TaTi2N3 (P31m)

This crystal was derived from TaW2N3 (P31m; itself made from WN by substitution) by replacing W by Ti.

Method
We optimised the atoms and lattice with plane-wave r2SCAN, keeping the symmetry. For comparison we relaxed it with the hybrid HSE06, PBEsol and the machine-learned potential PET-OMAD-S.

Computing times, on virtual CPUs of a shared Intel Xeon server
Method | k-points | One run
r2SCAN | 7×7×5 | 90 s on 1 CPU
PBEsol | 7×7×5 | 82 s on 1 CPU
r2SCAN+SOC | 7×7×5 | 4 min on 1 CPU
HSE06 | 7×7×5 | 2 min on 6 CPUs
PET-OMAD-S | n/a | under 1 s on 1 CPU
PBEsol+DMFT (w2dynamics) | 8×8×6 | not given
One run is the wall time to compute the 12-atom cell from scratch, at fixed geometry with those k-points, plus any analysis of its bands, orbitals and charges, which differs between methods. DMFT's k-points and times are for primitive cells, which can have fewer atoms, and one run covers its bands and all the iterations of its loop.

HSE06 tends to make a metal's bands too wide and its moments too large, so a GGA is often nearer to measurement. The density of states is a broadened average over interpolated bands, and can be 20% or more from the value at the Fermi level itself.

Structure
The crystal is trigonal (P31m). Its primitive cell in extended XYZ format, in Å:
12
Lattice="5.5627 0 0 -2.7814 4.8175 0 0 0 5.566" pbc="T T T"
N 0.924 1.601 0.106
N 2.781 1.606 2.768
N -1.857 3.217 0.106
N 0 3.212 2.768
N 3.715 0 0.106
N 0 0 2.78
Ta 2.781 1.606 4.77
Ta 0 3.212 4.77
Ti 0.92 1.593 2.077
Ti -1.861 3.224 2.077
Ti 3.723 0 2.077
Ti 0 0 4.815

Stability
At 0 K, PBEsol finds it unstable, with imaginary vibration at the zone centre (down to 88i cm⁻¹).

Properties
Property | r2SCAN | HSE06 | PBEsol | PET-OMAD-S
Formation energy (eV/atom) | −1.273 | −1.149 | −1.222 | −1.325
Volume per atom (Å³) | 12.43 | 12.28 | 12.23 | 12.18
Bulk modulus (GPa) | n/a | n/a | n/a | 215
Density of states within 0.4 eV of E_F (states/eV per atom) | 0.65 | 0.50 | 0.68 | n/a
Highest phonon at Γ (cm⁻¹) | n/a | n/a | 604 | 589

It has no band gap in r2SCAN, and the states at the Fermi level are mainly Ti d and Ta d. It has none in HSE06 either. Dynamical mean-field theory (PBEsol+DMFT in w2dynamics; U = 4.6 eV and J = 0.57 eV on Ti d; a static U of 6 eV on N p) describes the paramagnet at 600 K. Such results depend on U and J, and some true Mott insulators stay metals. The paramagnet is a Fermi liquid. It has a mass enhancement of 1.1 and no large unscreened d moment.